Relaxed structures: Mg2Cd2ZnTe5

The amount of In in Mg2Cd2ZnTe5 was varied, by putting it in place of one Cd atom in cells of 50 and 20 atoms. In each cell the atoms and the lattice relaxed.

Mg2Cd2ZnTe5 (I-4m2), relaxed in r2SCAN+D3(BJ):
{"group": "I-4m2", "cell": {"a": 4.513, "c": 32.098}, "sites": [["Cd", "4e", 0, 0, 0.1978], ["Mg", "4e", 0, 0, 0.4047], ["Te", "2d", 0, 0.5, 0.75], ["Te", "4f", 0, 0.5, 0.1454], ["Te", "4f", 0, 0.5, 0.5449], ["Zn", "2a", 0, 0, 0]]}

In substituting for Cd in Mg2Cd2ZnTe5 (I-4m2), 10% In, spin-polarized, relaxed in r2SCAN:
50
Lattice="9.1008 4.5509 0 4.5503 -9.1017 0 -6.8256 2.2754 -16.2084" pbc="T T T"
Zn -2.278 -2.281 -16.199
Zn 2.271 -2.272 -16.196
Zn -2.273 2.281 -16.199
Zn 2.28 6.823 -16.196
Te -2.275 0 -14.755
Te 2.273 0.005 -14.756
Te 2.278 4.546 -14.756
Te -2.273 -4.552 -14.748
Te 2.273 -4.55 -14.748
Mg 0 -4.551 -13.116
Mg -4.551 0.007 -13.128
Mg 0 -0.007 -13.128
Mg 4.55 0.009 -13.131
Mg 0.001 4.542 -13.131
Te 0.004 -6.827 -11.495
Te -0.004 -2.275 -11.495
Te 4.55 -2.275 -11.529
Te 0.016 2.266 -11.51
Te 4.534 2.284 -11.51
Cd -2.293 -2.256 -9.827
Cd 2.288 -2.254 -9.83
Cd 6.813 -2.297 -9.83
Cd -2.257 2.256 -9.827
Cd 2.275 2.275 -9.797
Te 2.349 -4.549 -8.166
Te 6.752 -0.002 -8.166
Te 6.839 -4.549 -8.112
Te -2.275 0 -8.112
Te 2.262 -0.002 -8.112
Cd 4.578 -4.54 -6.412
Cd -0.006 0.04 -6.425
Cd 4.522 -0.011 -6.412
In 9.101 0 -6.396
Cd 4.556 4.511 -6.425
Te 4.549 -6.805 -4.713
Te 4.55 -2.275 -4.71
Te 4.552 2.254 -4.713
Te 9.102 -2.375 -4.645
Te -0.001 -2.175 -4.645
Mg 6.826 -6.826 -3.089
Mg 2.295 -2.26 -3.057
Mg 6.806 -2.291 -3.057
Mg 11.397 -2.289 -3.058
Mg 6.805 2.289 -3.058
Te 2.275 -4.551 -1.451
Te 6.825 0 -1.451
Te 6.819 -4.563 -1.439
Te 11.376 -4.551 -1.424
Te 2.282 0.013 -1.439
Zn 9.101 0 -0.001

In substituting for Cd in Mg2Cd2ZnTe5 (I-4m2), 10% In, spin-polarized, relaxed in PBEsol:
50
Lattice="9.0325 4.5156 0 4.5163 -9.0313 0 -6.7744 2.2578 -16.0934" pbc="T T T"
Zn -2.26 -2.263 -16.085
Zn 2.254 -2.254 -16.082
Zn -2.257 2.263 -16.085
Zn 2.258 2.258 -16.092
Zn 2.262 6.77 -16.082
Te -2.256 -4.517 -14.652
Te 2.256 -4.514 -14.652
Te -2.258 0 -14.658
Te 2.256 0.004 -14.658
Te 2.26 4.511 -14.658
Mg 0 -4.516 -13.016
Mg -4.516 0.007 -13.026
Mg 0 -0.007 -13.026
Mg 4.516 0.008 -13.028
Mg 0 4.507 -13.028
Te 0.002 -6.773 -11.389
Te -0.002 -2.259 -11.389
Te 4.516 -2.258 -11.417
Te 0.014 2.25 -11.401
Te 4.502 2.266 -11.401
Cd 6.764 -2.281 -9.746
Cd -2.272 -2.237 -9.746
Cd 2.269 -2.235 -9.746
Cd -2.244 2.237 -9.746
Cd 2.258 2.258 -9.719
Te 2.328 -4.514 -8.1
Te 6.78 -4.515 -8.054
Te -2.258 0 -8.056
Te 2.253 0 -8.054
Te 6.704 -0.002 -8.1
Cd 4.543 -4.508 -6.368
Cd -0.002 0.034 -6.399
Cd 4.49 -0.007 -6.368
In 9.033 0 -6.367
Cd 4.518 4.481 -6.399
Te 4.516 -6.762 -4.706
Te 4.516 -2.258 -4.699
Te 4.517 2.246 -4.706
Te 9.033 -2.346 -4.647
Te 0 -2.17 -4.647
Mg 6.774 -6.773 -3.076
Mg 6.754 -2.269 -3.042
Mg 11.314 -2.27 -3.046
Mg 2.279 -2.246 -3.042
Mg 6.751 2.27 -3.046
Te 2.258 -4.517 -1.431
Te 6.769 -4.527 -1.424
Te 11.291 -4.516 -1.411
Te 2.263 0.011 -1.424
Te 6.775 0.002 -1.431

In substituting for Cd in Mg2Cd2ZnTe5 (I-4m2), 25% In, spin-polarized, relaxed in r2SCAN:
20
Lattice="-4.5617 4.5605 0 4.561 4.5598 0 2.2805 2.2799 -16.3193" pbc="T T T"
Zn 2.28 2.28 -16.279
Zn 2.28 6.84 -16.312
Te 2.272 4.57 -14.852
Te 2.288 9.111 -14.852
Mg 0 4.56 -13.215
Mg 4.561 4.56 -13.25
Te 4.564 6.823 -11.618
Te -0.004 6.857 -11.618
Cd 2.28 2.28 -9.932
Cd 2.28 6.84 -9.941
Te -2.209 4.558 -8.247
Te 2.209 4.562 -8.247
Cd 0 4.56 -6.477
In 4.561 4.56 -6.439
Te -0.001 2.38 -4.657
Te 0 6.74 -4.657
Mg 2.28 2.28 -3.042
Mg 2.28 6.84 -3.037
Te -2.298 4.562 -1.42
Te 2.298 4.558 -1.42

In substituting for Cd in Mg2Cd2ZnTe5 (I-4m2), 25% In, spin-polarized, relaxed in PBEsol:
20
Lattice="-4.5314 4.5275 0 4.5303 4.5263 0 2.2651 2.2632 -16.1878" pbc="T T T"
Zn 2.265 6.79 -16.184
Zn 2.265 2.263 -16.145
Te 2.256 4.538 -14.74
Te 2.273 9.042 -14.74
Mg -0.001 4.527 -13.099
Mg 4.53 4.526 -13.136
Te -0.005 6.807 -11.499
Te 4.535 6.773 -11.499
Cd 2.265 6.79 -9.85
Cd 2.265 2.263 -9.838
Te -2.207 4.524 -8.172
Te 2.206 4.53 -8.172
Cd -0.001 4.527 -6.449
In 4.53 4.526 -6.387
Te -0.002 2.367 -4.652
Te 0 6.687 -4.652
Mg 2.265 2.263 -3.027
Mg 2.265 6.79 -3.022
Te -2.283 4.53 -1.402
Te 2.282 4.524 -1.402

In substituting for Cd in Mg2Cd2ZnTe5 (I-4m2), 25% In, spin-polarized, relaxed in r2SCAN+D3(BJ):
20
Lattice="-4.5322 4.531 0 4.5313 4.53 0 2.2656 2.265 -16.2333" pbc="T T T"
Zn 2.266 2.265 -16.191
Zn 2.265 6.796 -16.228
Te 2.256 4.541 -14.774
Te 2.274 9.05 -14.774
Mg 4.531 4.53 -13.183
Mg 0 4.53 -13.146
Te -0.005 6.813 -11.561
Te 4.535 6.778 -11.561
Cd 2.266 2.265 -9.881
Cd 2.265 6.796 -9.892
Te -2.199 4.528 -8.202
Te 2.198 4.533 -8.202
Cd 0 4.53 -6.443
In 4.531 4.53 -6.401
Te -0.001 2.365 -4.63
Te 0 6.696 -4.63
Mg 2.266 2.265 -3.024
Mg 2.265 6.796 -3.019
Te -2.284 4.533 -1.412
Te 2.283 4.528 -1.412
